Relaxed structures: In3Ga4PAs6

In In3Ga4PAs6, every P atom was replaced by N or Sb. Each began in the structure of In3Ga4PAs6, and the atoms and the lattice relaxed within its symmetry.

In3Ga4PAs6 (Cm), relaxed in HISS:
{"group": "Cm", "cell": {"a": 17.893, "b": 4.089, "c": 10.028, "beta": 112.09}, "sites": [["As", "2a", 0.0059, 0, 0.7517], ["As", "2a", 0.0744, 0.5, 0.4727], ["As", "2a", 0.1432, 0, 0.1841], ["As", "2a", 0.2094, 0.5, 0.9053], ["As", "2a", 0.2777, 0, 0.5981], ["As", "2a", 0.4382, 0, 0.0293], ["Ga", "2a", 0.0063, 0, 0.9973], ["Ga", "2a", 0.0742, 0.5, 0.7184], ["Ga", "2a", 0.1391, 0, 0.4271], ["Ga", "2a", 0.2129, 0.5, 0.1515], ["In", "2a", 0.2859, 0, 0.8615], ["In", "2a", 0.3567, 0.5, 0.5642], ["In", "2a", 0.4263, 0, 0.2811], ["P", "2a", 0.3499, 0.5, 0.3079]]}

In3Ga4NAs6 (Cm), relaxed in HSE06:
{"group": "Cm", "cell": {"a": 17.396, "b": 4.036, "c": 9.899, "beta": 111.87}, "sites": [["As", "2a", 0.0017, 0, 0.7497], ["As", "2a", 0.0651, 0.5, 0.4722], ["As", "2a", 0.1518, 0, 0.1876], ["As", "2a", 0.2161, 0.5, 0.9122], ["As", "2a", 0.2758, 0, 0.5822], ["As", "2a", 0.44, 0, 0.0443], ["Ga", "2a", 0.009, 0, 0.0037], ["Ga", "2a", 0.076, 0.5, 0.728], ["Ga", "2a", 0.1312, 0, 0.4195], ["Ga", "2a", 0.2322, 0.5, 0.173], ["In", "2a", 0.2901, 0, 0.8524], ["In", "2a", 0.354, 0.5, 0.5325], ["In", "2a", 0.4084, 0, 0.2861], ["N", "2a", 0.3486, 0.5, 0.3067]]}

In3Ga4NAs6 (Cm), relaxed in HISS:
{"group": "Cm", "cell": {"a": 17.283, "b": 4.003, "c": 9.827, "beta": 111.88}, "sites": [["As", "2a", 0.0018, 0, 0.75], ["As", "2a", 0.065, 0.5, 0.472], ["As", "2a", 0.1517, 0, 0.1876], ["As", "2a", 0.216, 0.5, 0.9119], ["As", "2a", 0.2759, 0, 0.5821], ["As", "2a", 0.4399, 0, 0.0443], ["Ga", "2a", 0.009, 0, 0.004], ["Ga", "2a", 0.076, 0.5, 0.7278], ["Ga", "2a", 0.1313, 0, 0.4197], ["Ga", "2a", 0.2321, 0.5, 0.1726], ["In", "2a", 0.2901, 0, 0.8522], ["In", "2a", 0.3542, 0.5, 0.5328], ["In", "2a", 0.4084, 0, 0.2862], ["N", "2a", 0.3485, 0.5, 0.3067]]}

In3Ga4SbAs6 (Cm), relaxed in HSE06:
{"group": "Cm", "cell": {"a": 18.342, "b": 4.183, "c": 10.236, "beta": 111.95}, "sites": [["As", "2a", 0.0084, 0, 0.753], ["As", "2a", 0.0804, 0.5, 0.474], ["As", "2a", 0.1376, 0, 0.1818], ["As", "2a", 0.2054, 0.5, 0.9015], ["As", "2a", 0.2793, 0, 0.6086], ["As", "2a", 0.4363, 0, 0.0189], ["Ga", "2a", 0.0043, 0, 0.9929], ["Ga", "2a", 0.0732, 0.5, 0.7133], ["Ga", "2a", 0.144, 0, 0.4316], ["Ga", "2a", 0.2012, 0.5, 0.1391], ["In", "2a", 0.2828, 0, 0.8668], ["In", "2a", 0.3587, 0.5, 0.584], ["In", "2a", 0.4386, 0, 0.2763], ["Sb", "2a", 0.3499, 0.5, 0.3082]]}

In3Ga4SbAs6 (Cm), relaxed in HISS:
{"group": "Cm", "cell": {"a": 18.217, "b": 4.15, "c": 10.164, "beta": 111.95}, "sites": [["As", "2a", 0.0084, 0, 0.753], ["As", "2a", 0.0804, 0.5, 0.4741], ["As", "2a", 0.1376, 0, 0.1818], ["As", "2a", 0.2053, 0.5, 0.9015], ["As", "2a", 0.2792, 0, 0.6085], ["As", "2a", 0.4364, 0, 0.0189], ["Ga", "2a", 0.0043, 0, 0.9928], ["Ga", "2a", 0.0732, 0.5, 0.7134], ["Ga", "2a", 0.144, 0, 0.4316], ["Ga", "2a", 0.2012, 0.5, 0.139], ["In", "2a", 0.2828, 0, 0.8668], ["In", "2a", 0.3588, 0.5, 0.5841], ["In", "2a", 0.4387, 0, 0.2764], ["Sb", "2a", 0.3498, 0.5, 0.3082]]}
